Relaxed structures: KAg3Se2

Films of KAg3Se2 with (100) faces were cut to different thicknesses. Each has the bulk's composition, and bare surfaces. The in-plane lattice was held at the bulk's, and all atoms relaxed.

The (100) surface of KAg3Se2 (C2/m), 7.5 Å film, relaxed in PBE (VASP):
12
Lattice="4.4226 0 0 0 8.9479 0 0 0 19.0945" pbc="T T F"
Se 2.211 0.126 6.738
Ag 0 1.796 6.733
K 2.211 5.978 7.716
Ag 0 8.673 8.528
Ag 2.211 2.094 8.603
Se 0 3.776 8.569
Se 0 6.995 10.525
Ag 2.211 8.678 10.491
Ag 0 2.099 10.566
K 2.211 4.793 11.379
Ag 0 0.028 12.362
Se 2.211 1.697 12.356

The (100) surface of KAg3Se2 (C2/m), 15.1 Å film, relaxed in PBE (VASP):
24
Lattice="4.4226 0 0 0 8.9479 0 0 0 26.6438" pbc="T T F"
Se 2.211 0.12 6.525
Ag 0 1.822 6.691
K 2.211 5.727 7.646
Ag 0 8.579 8.271
Ag 2.211 1.837 8.634
Se 0 3.424 8.917
Se 0 6.731 10.028
Ag 2.211 8.339 10.428
Ag 0 1.467 10.755
K 2.211 4.657 11.581
Se 2.211 1.273 12.449
Ag 0 7.954 12.417
Se 0 5.936 14.195
Ag 2.211 8.203 14.227
K 0 2.553 15.063
Ag 2.211 5.742 15.889
Ag 0 7.818 16.216
Se 2.211 0.478 16.616
Se 2.211 3.786 17.727
Ag 0 5.372 18.01
Ag 2.211 7.579 18.373
K 0 1.483 18.997
Ag 2.211 5.387 19.952
Se 0 7.089 20.119

The (100) surface of KAg3Se2 (C2/m), 22.6 Å film, relaxed in PBE (VASP):
36
Lattice="4.4226 0 0 0 8.9479 0 0 0 34.1932" pbc="T T F"
Se 2.211 0.158 6.503
Ag 0 1.853 6.697
K 2.211 5.733 7.655
Ag 0 8.585 8.241
Ag 2.211 1.842 8.637
Se 0 3.412 8.955
Se 0 6.751 10.003
Ag 2.211 8.325 10.434
Ag 0 1.435 10.762
K 2.211 4.656 11.619
Ag 0 7.958 12.446
Se 2.211 1.242 12.473
Se 0 5.863 14.07
Ag 2.211 8.25 14.295
K 0 2.323 15.048
Ag 2.211 5.645 15.697
Ag 0 7.574 16.248
Se 2.211 0.071 16.856
Se 2.211 3.576 17.337
Ag 0 5.021 17.946
Ag 2.211 6.951 18.496
K 0 1.324 19.145
Ag 2.211 4.345 19.898
Se 0 6.732 20.123
Se 2.211 2.405 21.72
Ag 0 4.637 21.747
K 2.211 7.939 22.575
Ag 0 2.212 23.431
Ag 2.211 4.27 23.76
Se 0 5.844 24.19
Se 0 0.235 25.239
Ag 2.211 1.805 25.556
Ag 0 4.01 25.952
K 2.211 6.862 26.538
Ag 0 1.794 27.496
Se 2.211 3.489 27.69
